Relaxed structures: SiC

Films of SiC with (10-10) faces were cut to different thicknesses. Hydrogen caps every broken bond. The in-plane lattice was held at the bulk's, and all atoms relaxed.

The (10-10) surface of SiC (P63mc), 5.3 Å film, hydrogen-capped, relaxed in r2SCAN (VASP):
24
Lattice="3.0768 0 0 0 10.0737 0 0 0 20.2211" pbc="T T F"
H 0 0.136 6.502
H 0 2.882 6.889
H 1.538 7.737 7.385
H 1.538 5.369 7.771
Si 0 0.627 7.908
C 0 2.508 7.922
Si 1.538 3.145 8.775
C 1.538 5.017 8.814
Si 1.538 8.199 8.803
C 1.538 10.071 8.786
Si 0 5.671 9.656
C 0 7.558 9.666
Si 1.538 0.635 10.565
C 1.538 2.522 10.555
Si 0 3.162 11.418
C 0 5.034 11.435
Si 0 8.182 11.446
C 0 10.054 11.407
Si 1.538 5.663 12.313
C 1.538 7.545 12.299
H 0 0.332 12.45
H 0 2.7 12.836
H 1.538 7.919 13.332
H 1.538 5.172 13.719
